Relaxed structures: TaNb4CN4

Films of TaNb4CN4 with (110) faces were cut to different thicknesses. Each has the bulk's composition, and bare surfaces. The in-plane lattice was held at the bulk's, and all atoms relaxed.

TaNb4CN4 (I4mm), relaxed in PBEsol:
{"group": "I4mm", "cell": {"a": 3.099, "c": 22.157}, "sites": [["C", "2a", 0, 0, 0.8008], ["N", "2a", 0, 0, 0.1968], ["N", "2a", 0, 0, 0.4015], ["N", "2a", 0, 0, 0.6046], ["N", "2a", 0, 0, 0.9961], ["Nb", "2a", 0, 0, 0.3], ["Nb", "2a", 0, 0, 0.5042], ["Nb", "2a", 0, 0, 0.706], ["Nb", "2a", 0, 0, 0.8955], ["Ta", "2a", 0, 0, 0.0945]]}

The (110) surface of TaNb4CN4 (I4mm), 4.4 Å film, relaxed in r2SCAN:
20
Lattice="11.4149 0.0137 0 -0.8544 4.3195 0 0 0 15.1911" pbc="T T F"
N -0.402 2.165 6.316
C 3.946 3.025 6.288
N 6.665 1.318 6.448
N 8.311 3.888 6.394
N 2.172 0.43 6.464
Nb 4.405 0.871 6.614
Nb 1.832 2.607 6.623
Nb 6.062 3.443 6.622
Ta 8.889 1.758 6.662
Nb 10.496 4.32 6.666
Nb 10.923 2.161 8.525
Ta 8.462 3.918 8.529
Nb 2.259 0.447 8.568
Nb 6.489 1.284 8.569
Nb 3.977 3.031 8.577
N 1.745 2.589 8.727
N 6.238 3.478 8.744
N 8.738 1.728 8.797
N 0.025 0.005 8.876
C 4.373 0.865 8.904

The (110) surface of TaNb4CN4 (I4mm), 4.4 Å film, relaxed in PBEsol:
20
Lattice="11.2927 0.0002 0 -0.8504 4.2989 0 0 0 15.1911" pbc="T T F"
C 3.903 3.006 6.33
N 2.156 0.426 6.448
N 6.576 1.301 6.434
N -0.414 2.152 6.357
N 8.236 3.863 6.416
Nb 4.357 0.862 6.607
Ta 8.757 1.732 6.642
Nb 1.787 2.587 6.627
Nb 6.022 3.425 6.623
Nb 10.407 4.292 6.645
Nb 10.832 2.143 8.546
Ta 8.332 3.882 8.549
Nb 2.212 0.438 8.564
Nb 6.447 1.275 8.568
Nb 3.932 3.011 8.584
N 1.73 2.576 8.743
N 0.011 0.002 8.835
N 8.661 1.713 8.775
N 6.151 3.45 8.757
C 4.328 0.856 8.862

The (110) surface of TaNb4CN4 (I4mm), 6.6 Å film, relaxed in r2SCAN:
30
Lattice="11.4149 0.0137 0 -0.8544 4.3195 0 0 0 17.3823" pbc="T T F"
N -0.409 2.163 6.349
C 3.945 3.025 6.281
N 8.293 3.885 6.411
N 2.158 0.427 6.45
N 6.677 1.321 6.453
Nb 4.351 0.861 6.62
Nb 1.852 2.611 6.608
Nb 6.037 3.438 6.618
Ta 8.909 1.762 6.699
Nb 10.426 4.307 6.69
N 0.268 0.053 8.691
Nb 2.316 0.458 8.691
C 4.378 0.866 8.691
Nb 6.446 1.275 8.691
N 8.565 1.694 8.691
Nb 10.953 2.167 8.691
N 1.737 2.588 8.691
Nb 4.051 3.046 8.691
N 6.326 3.496 8.691
Ta 8.462 3.918 8.691
Ta 8.909 1.762 10.683
Nb 10.426 4.307 10.692
Nb 4.351 0.861 10.762
Nb 1.852 2.611 10.774
Nb 6.037 3.438 10.765
N 2.158 0.427 10.932
N 6.677 1.321 10.929
N -0.409 2.163 11.033
N 8.293 3.885 10.971
C 3.945 3.025 11.101

The (110) surface of TaNb4CN4 (I4mm), 6.6 Å film, relaxed in PBEsol:
30
Lattice="11.2927 0.0002 0 -0.8504 4.2989 0 0 0 17.3823" pbc="T T F"
N -0.423 2.15 6.346
C 3.901 3.005 6.314
N 2.143 0.424 6.443
N 6.591 1.304 6.445
N 8.238 3.863 6.418
Nb 4.339 0.858 6.617
Nb 1.796 2.589 6.618
Nb 6.004 3.421 6.631
Ta 8.791 1.739 6.667
Nb 10.379 4.287 6.66
N 0.117 0.023 8.691
Nb 2.238 0.443 8.691
C 4.313 0.853 8.691
Nb 6.401 1.266 8.691
N 8.56 1.693 8.691
Nb 10.817 2.14 8.691
N 1.73 2.576 8.691
Nb 3.945 3.014 8.691
N 6.208 3.462 8.691
Ta 8.366 3.888 8.691
Ta 8.791 1.739 10.715
Nb 10.379 4.287 10.722
Nb 4.339 0.858 10.766
Nb 1.796 2.589 10.764
Nb 6.004 3.421 10.751
N 2.143 0.424 10.939
N 6.591 1.304 10.938
N -0.423 2.15 11.037
N 8.238 3.863 10.964
C 3.901 3.005 11.068

The (110) surface of TaNb4CN4 (I4mm), 8.8 Å film, relaxed in r2SCAN:
40
Lattice="11.4149 0.0137 0 -0.8544 4.3195 0 0 0 19.5734" pbc="T T F"
N 10.983 2.173 6.234
C 3.946 3.025 6.227
N 2.172 0.43 6.369
N 6.692 1.324 6.388
N 8.324 3.891 6.37
Nb 4.403 0.871 6.559
Nb 1.84 2.608 6.565
Nb 6.053 3.442 6.598
Nb 10.509 4.323 6.642
Ta 8.898 1.76 6.65
Nb 10.942 2.164 8.548
Nb 2.244 0.444 8.554
Nb 6.449 1.276 8.577
Nb 3.968 3.029 8.636
Ta 8.498 3.925 8.598
C 4.342 0.859 8.696
N 8.701 1.721 8.737
N 1.745 2.59 8.676
N 6.246 3.48 8.706
N 0.065 0.013 8.78
N -0.363 2.173 10.793
N 8.273 3.881 10.836
N 2.173 0.43 10.897
Nb 4.395 0.869 10.938
N 6.673 1.32 10.867
C 3.915 3.019 10.878
Ta 8.925 1.765 10.976
Nb 1.817 2.604 11.02
Nb 6.022 3.435 10.996
Nb 10.515 4.324 11.025
Nb 10.936 2.163 12.932
Ta 8.471 3.92 12.923
Nb 2.267 0.448 13.008
Nb 6.48 1.282 12.975
Nb 3.975 3.031 13.015
N 8.751 1.731 13.203
N 1.745 2.589 13.205
N 6.265 3.484 13.185
C 4.374 0.865 13.347
N 10.556 4.332 13.339

The (110) surface of TaNb4CN4 (I4mm), 8.8 Å film, relaxed in PBEsol:
40
Lattice="11.2927 0.0002 0 -0.8504 4.2989 0 0 0 19.5734" pbc="T T F"
N 10.839 2.144 6.282
C 3.908 3.007 6.301
N 2.157 0.427 6.374
N 6.585 1.303 6.364
N 8.264 3.868 6.361
Nb 4.353 0.861 6.576
Nb 1.779 2.586 6.607
Nb 6.036 3.428 6.624
Ta 8.745 1.73 6.654
Nb 10.427 4.296 6.654
Nb 2.194 0.434 8.588
Nb 6.427 1.271 8.589
Nb 10.84 2.144 8.585
Ta 8.355 3.886 8.613
C 4.308 0.852 8.675
N 8.635 1.708 8.734
N 1.738 2.577 8.702
Nb 3.936 3.012 8.684
N 6.157 3.451 8.726
N 0.032 0.006 8.763
N 6.582 1.302 10.847
N -0.394 2.156 10.81
N 8.21 3.857 10.84
N 2.163 0.428 10.872
Nb 4.361 0.863 10.889
C 3.883 3.002 10.898
Ta 8.78 1.737 10.961
Nb 1.769 2.583 10.985
Nb 6.002 3.421 10.985
Nb 10.415 4.294 10.988
Nb 6.461 1.278 12.949
Nb 10.852 2.147 12.919
Ta 8.32 3.879 12.92
Nb 2.205 0.436 12.967
Nb 3.928 3.011 12.997
N 8.69 1.719 13.212
N 1.732 2.576 13.2
N 6.16 3.452 13.209
C 4.334 0.857 13.272
N 10.414 4.294 13.291
